Relaxed structures: HfAlC2

In HfAlC2, every Hf atom was replaced by Ti or Zr. Each began in the structure of HfAlC2, and the atoms and the lattice relaxed within its symmetry.

HfAlC2 (P4/mmm), relaxed in r2SCAN-L (VASP):
{"group": "P4/mmm", "cell": {"a": 3.198, "c": 4.46}, "sites": [["Al", "1d", 0.5, 0.5, 0.5], ["C", "1b", 0, 0, 0.5], ["C", "1c", 0.5, 0.5, 0], ["Hf", "1a", 0, 0, 0]]}

HfAlC2 (P4/mmm), relaxed in revTPSS (VASP):
{"group": "P4/mmm", "cell": {"a": 3.194, "c": 4.458}, "sites": [["Al", "1d", 0.5, 0.5, 0.5], ["C", "1b", 0, 0, 0.5], ["C", "1c", 0.5, 0.5, 0], ["Hf", "1a", 0, 0, 0]]}

TiAlC2 (P4/mmm), relaxed in r2SCAN-L (VASP):
{"group": "P4/mmm", "cell": {"a": 3.037, "c": 4.317}, "sites": [["Al", "1d", 0.5, 0.5, 0.5], ["C", "1b", 0, 0, 0.5], ["C", "1c", 0.5, 0.5, 0], ["Ti", "1a", 0, 0, 0]]}

TiAlC2 (P4/mmm), relaxed in revTPSS (VASP):
{"group": "P4/mmm", "cell": {"a": 3.039, "c": 4.324}, "sites": [["Al", "1d", 0.5, 0.5, 0.5], ["C", "1b", 0, 0, 0.5], ["C", "1c", 0.5, 0.5, 0], ["Ti", "1a", 0, 0, 0]]}

TiAlC2 (P4/mmm), relaxed in HSE06 (our DFT code):
{"group": "P4/mmm", "cell": {"a": 3.025, "c": 4.316}, "sites": [["Al", "1d", 0.5, 0.5, 0.5], ["C", "1b", 0, 0, 0.5], ["C", "1c", 0.5, 0.5, 0], ["Ti", "1a", 0, 0, 0]]}

ZrAlC2 (P4/mmm), relaxed in r2SCAN-L (VASP):
{"group": "P4/mmm", "cell": {"a": 3.239, "c": 4.456}, "sites": [["Al", "1d", 0.5, 0.5, 0.5], ["C", "1b", 0, 0, 0.5], ["C", "1c", 0.5, 0.5, 0], ["Zr", "1a", 0, 0, 0]]}

ZrAlC2 (P4/mmm), relaxed in revTPSS (VASP):
{"group": "P4/mmm", "cell": {"a": 3.237, "c": 4.455}, "sites": [["Al", "1d", 0.5, 0.5, 0.5], ["C", "1b", 0, 0, 0.5], ["C", "1c", 0.5, 0.5, 0], ["Zr", "1a", 0, 0, 0]]}

ZrAlC2 (P4/mmm), relaxed in HSE06 (our DFT code):
{"group": "P4/mmm", "cell": {"a": 3.228, "c": 4.465}, "sites": [["Al", "1d", 0.5, 0.5, 0.5], ["C", "1b", 0, 0, 0.5], ["C", "1c", 0.5, 0.5, 0], ["Zr", "1a", 0, 0, 0]]}

TiAlC2 (P4/mmm), held on the lattice of HfAlC2, relaxed in r2SCAN-L (VASP):
{"group": "P4/mmm", "cell": {"a": 3.198, "c": 4.46}, "sites": [["Al", "1d", 0.5, 0.5, 0.5], ["C", "1b", 0, 0, 0.5], ["C", "1c", 0.5, 0.5, 0], ["Ti", "1a", 0, 0, 0]]}

TiAlC2 (P4/mmm), held on the lattice of HfAlC2, relaxed in revTPSS (VASP):
{"group": "P4/mmm", "cell": {"a": 3.194, "c": 4.457}, "sites": [["Al", "1d", 0.5, 0.5, 0.5], ["C", "1b", 0, 0, 0.5], ["C", "1c", 0.5, 0.5, 0], ["Ti", "1a", 0, 0, 0]]}

TiAlC2 (P4/mmm), held on the lattice of HfAlC2, relaxed in HSE06 (our DFT code):
{"group": "P4/mmm", "cell": {"a": 3.199, "c": 4.476}, "sites": [["Al", "1d", 0.5, 0.5, 0.5], ["C", "1b", 0, 0, 0.5], ["C", "1c", 0.5, 0.5, 0], ["Ti", "1a", 0, 0, 0]]}
